Relaxed structures: Sr2OS

Films of Sr2OS with (11-20) faces were cut to different thicknesses. Each has the bulk's composition, and bare surfaces. Indices refer to the conventional cell of the ordered crystal (R-3m). On the cubic axes of the simpler crystal in which O and S aren't told apart, (11-20) is of the type {110}. The in-plane lattice was held at the bulk's, and all atoms relaxed.

The (11-20) surface of Sr2OS (R-3m), 3.9 Å film, relaxed in PBEsol (VASP):
8
Lattice="6.8638 0 0 -2.2223 6.3893 0 0 0 14.9528" pbc="T T F"
S -1.111 3.195 6.239
Sr 1.389 1.402 6.673
Sr 3.253 4.987 6.673
O 3.432 0 7.193
O 2.321 3.195 7.76
Sr 4.364 1.793 8.28
Sr 0.278 4.597 8.28
S 0 0 8.714

The (11-20) surface of Sr2OS (R-3m), 3.9 Å film, relaxed in PBE (SIESTA):
8
Lattice="6.9757 -0.0002 0 -2.2588 6.494 0 0 0 14.9528" pbc="T T F"
S -1.129 3.247 6.204
Sr 1.402 1.438 6.686
Sr 3.315 5.056 6.686
O 3.488 0 7.171
O 2.358 3.247 7.782
Sr 4.444 1.809 8.267
Sr 0.273 4.685 8.267
S 0 0 8.749

The (11-20) surface of Sr2OS (R-3m), 5.9 Å film, relaxed in PBEsol (VASP):
12
Lattice="6.8638 0 0 -2.2223 6.3893 0 0 0 16.9056" pbc="T T F"
S -1.111 3.195 6.206
Sr 1.589 1.457 6.591
Sr 3.053 4.932 6.591
O 3.432 0 6.932
S 0 0 8.453
Sr 4.505 1.689 8.453
O 2.321 3.195 8.453
Sr 0.137 4.7 8.453
O 3.432 0 9.973
Sr 1.589 1.457 10.315
Sr 3.053 4.932 10.315
S -1.111 3.195 10.7

The (11-20) surface of Sr2OS (R-3m), 7.8 Å film, relaxed in PBEsol (VASP):
16
Lattice="6.8638 0 0 -2.2223 6.3893 0 0 0 18.8584" pbc="T T F"
S -1.111 3.195 6.021
Sr 1.499 1.435 6.465
Sr 3.143 4.954 6.465
O 3.432 0 7.029
O 2.321 3.195 7.781
Sr 4.442 1.803 8.179
Sr 0.199 4.586 8.179
S 0 0 8.39
S -1.111 3.195 10.469
Sr 1.31 1.391 10.68
Sr 3.331 4.998 10.68
O 3.432 0 11.077
O 2.321 3.195 11.83
Sr 4.254 1.759 12.394
Sr 0.387 4.63 12.394
S 0 0 12.838

The (11-20) surface of Sr2OS (R-3m), 7.8 Å film, relaxed in PBE (SIESTA):
16
Lattice="6.9757 -0.0002 0 -2.2588 6.494 0 0 0 18.8584" pbc="T T F"
S -1.129 3.247 5.935
Sr 1.518 1.46 6.43
Sr 3.199 5.033 6.43
O 3.488 0 6.978
O 2.358 3.247 7.733
Sr 4.524 1.832 8.123
Sr 0.192 4.661 8.123
S 0 0 8.386
S -1.129 3.247 10.472
Sr 1.322 1.414 10.735
Sr 3.395 5.079 10.735
O 3.488 0 11.125
O 2.358 3.247 11.881
Sr 4.329 1.786 12.429
Sr 0.388 4.707 12.429
S 0 0 12.923
